PtPd2In3 (P4/mmm)

PtPd2In3 was modelled from RhPd2In3 (P4/mmm) by replacing Rh by Pt.

Method
Structure relaxed by r2SCAN in our DFT code. Relaxed separately: the hybrid HSE06 (our DFT code).

Computing times, on virtual CPUs of a shared AMD EPYC server
Method | k-points | One run
r2SCAN (our DFT code) | 11×11×4 | 48 s on 1 CPU
r2SCAN+SOC (our DFT code) | 11×11×4 | 77 s on 4 CPUs
HSE06 (our DFT code) | 9×9×3 | 40 s on 4 CPUs
HSEsol+SOC (our DFT code) | 9×9×3 | 1.8 min on 12 CPUs
One run is the wall time to compute the 6-atom cell from scratch, at fixed geometry with those k-points, plus any analysis of its bands, orbitals and charges, which differs between methods.

The plasma energy is the unscreened one, from the bands' slopes on the Fermi surface, which was sampled on a fine grid of its own, and not on the k-mesh. It is not the plasmon's energy, which is shifted by transitions between bands. Among metals that have been measured, Drude fits to optical data mostly come within 10% of such values for simple and noble metals. They are up to about 40% lower for transition metals and their compounds, and lower still for strongly correlated ones. The mean over directions is a root mean square. Spin-orbit coupling can matter with Pt: in tests on metals with 5d elements, it lowered the plasma energy by 5% typically and 17% at most. The product ρλ of resistivity and mean free path follows from the Fermi surface alone, which was sampled on a fine grid of its own, and not on the k-mesh. It assumes one mean free path λ for all electrons, and gives neither ρ nor λ by itself. The smaller it is, the less resistivity a thin film's or wire's surfaces add. As a guide to real films it is rough: among metals that have been measured, fits to resistivity against thickness match it for some, and are larger for most, at times tenfold. The mean over directions is a harmonic one. Spin-orbit coupling can matter with Pt: in tests on W and Pt, it raised ρλ by 10 to 25%. HSE06 tends to make a metal's bands too wide and its moments too large, so a GGA is often nearer to measurement.

Properties
Method | Formation energy (eV/atom) | Volume per atom (Å³) | Drude plasma energy (mean over directions), in eV | Resistivity times mean free path, ρλ (mean over directions), in 10⁻¹⁶ Ω m²
r2SCAN | −0.540 | 17.52 | 7.30 | 10.1
HSE06 | −0.669 | 17.56 | n/a | n/a

It has no band gap in r2SCAN. It has none in HSE06 or HSEsol+SOC either.

Stability
At 0 K, PBEsol in our DFT code finds an imaginary vibration in a supercell of 192 atoms, which may only come from too few k-points, though PBEsol in the program VASP finds no imaginary vibration at the zone centre.

Structure
The crystal is tetragonal (P4/mmm). Its primitive cell in POSCAR format:
PtPd2In3
1.0
3.2757 0 0
0 3.2757 0
0 0 9.7954
Pt Pd In
1 2 3
Direct
0 0 0
0 0 0.3347
0 0 0.6653
0.5 0.5 0.5
0.5 0.5 0.1674
0.5 0.5 0.8326